Computed properties of CuAlHf2O6 (R3)

This crystal was built from CuAlTi2O6 (R3; itself made from NiTiO3 by substitution) by replacing Ti by Hf.

Method
We optimised the atoms and lattice with plane-wave PBE in our DFT code, keeping the symmetry. We then ran the hybrid HSE06 (our DFT code) on the result. For comparison we relaxed it with the machine-learned potential MACE-MPA-0.

Computing times, on virtual CPUs of a shared Intel Xeon (Granite Rapids) server
Method | k-points | One run
PBE (our DFT code) | 7×7×7 | 2.8 min on 1 CPU
r2SCAN (VASP) | 7×7×7 | not given
HSE06 (our DFT code) | 4×4×4 | 2.7 min on 2 CPUs
MACE-MPA-0 | n/a | under 1 s on 1 CPU
One run is the wall time to compute the 10-atom cell from scratch, at fixed geometry with those k-points, plus any analysis of its bands, orbitals and charges, which differs between methods.

Properties
Property | PBE | HSE06 | MACE-MPA-0
Band gap (eV) | 1.76 | 3.59 | n/a
Formation energy (eV/atom) | −2.678 | n/a | −2.913
Volume per atom (Å³) | 11.28 | n/a | 11.28
Bulk modulus (GPa) | 169 | n/a | 168
Harmonic-mean electron mass (m_e) | 0.500 | n/a | n/a
Shear modulus (GPa) | 63 | n/a | 68

In PBE the gap is indirect; the valence edge is mainly Cu d; the conduction edge is mainly Hf s, O s, Hf d and Cu s.

Stability
At 0 K, PBE finds no imaginary vibration at the zone centre.

Structure
The crystal is trigonal (R3). Its primitive cell in POSCAR format:
CuAlHf2O6
1.0
-1.5365 2.6613 -4.5993
3.073 0 -4.5993
-1.5365 -2.6613 -4.5993
O Al Hf Cu
6 1 2 1
Direct
0.78 0.0032 0.4443
0.0032 0.4443 0.78
0.4443 0.78 0.0032
0.2745 0.8964 0.5537
0.8964 0.5537 0.2745
0.5537 0.2745 0.8964
0.6465 0.6465 0.6465
0.8588 0.8588 0.8588
0.1475 0.1475 0.1475
0.3952 0.3952 0.3952

Hf has 6 O at 2.04 to 2.19 Å; Al has 6 O at 1.93 to 2.00 Å; Cu has 3 O at 2.08 Å.